Relaxed structures: SrMg4O5

In SrMg4O5, a fraction x of the Mg atoms was replaced by Zn. Every composition used one cell of 10 atoms with 4 of these sites, and the atoms and the lattice relaxed.

SrMg3ZnO5 (Cm), relaxed in PBEsol (VASP):
{"group": "Cm", "cell": {"a": 10.087, "b": 3.076, "c": 8.046, "beta": 115.88}, "sites": [["Mg", "2a", 0.1036, 0.5, 0.4101], ["Mg", "2a", 0.1767, 0, 0.7546], ["Mg", "2a", 0.3957, 0, 0.5926], ["O", "2a", 0.0019, 0, 0.5007], ["O", "2a", 0.0899, 0.5, 0.8403], ["O", "2a", 0.2096, 0, 0.3268], ["O", "2a", 0.2886, 0.5, 0.6777], ["O", "2a", 0.4013, 0, 0.1475], ["Sr", "2a", 0.0066, 0, 0.0031], ["Zn", "2a", 0.3259, 0.5, 0.2466]]}

SrMg2Zn2O5 (C2/m), relaxed in PBEsol (VASP):
{"group": "C2/m", "cell": {"a": 9.993, "b": 3.084, "c": 8.096, "beta": 115.18}, "sites": [["Mg", "4i", 0.1037, 0.5, 0.4098], ["O", "2c", 0, 0, 0.5], ["O", "4i", 0.0924, 0.5, 0.8424], ["O", "4i", 0.2091, 0, 0.3257], ["Sr", "2a", 0, 0, 0], ["Zn", "4i", 0.1755, 0, 0.7529]]}

SrMgZn3O5 (Cm), unstable to distortion according to a learned potential, relaxed in PBEsol (VASP):
{"group": "Cm", "cell": {"a": 10.055, "b": 3.101, "c": 8.064, "beta": 115.64}, "sites": [["Mg", "2a", 0.395, 0, 0.59], ["O", "2a", 0.0923, 0.5, 0.8435], ["O", "2a", 0.2119, 0, 0.3245], ["O", "2a", 0.2917, 0.5, 0.6778], ["O", "2a", 0.4036, 0, 0.1521], ["O", "2a", 0.4972, 0.5, 0.501], ["Sr", "2a", 0.0029, 0, 0.0029], ["Zn", "2a", 0.1043, 0.5, 0.4088], ["Zn", "2a", 0.1755, 0, 0.7545], ["Zn", "2a", 0.3256, 0.5, 0.2449]]}

SrZn4O5 (C2/m), unstable to distortion according to a learned potential, relaxed in PBEsol (VASP):
{"group": "C2/m", "cell": {"a": 10.159, "b": 3.118, "c": 8.008, "beta": 116.43}, "sites": [["O", "2c", 0, 0, 0.5], ["O", "4i", 0.0965, 0.5, 0.8496], ["O", "4i", 0.2121, 0, 0.322], ["Sr", "2a", 0, 0, 0], ["Zn", "4i", 0.1048, 0.5, 0.4081], ["Zn", "4i", 0.1751, 0, 0.7573]]}
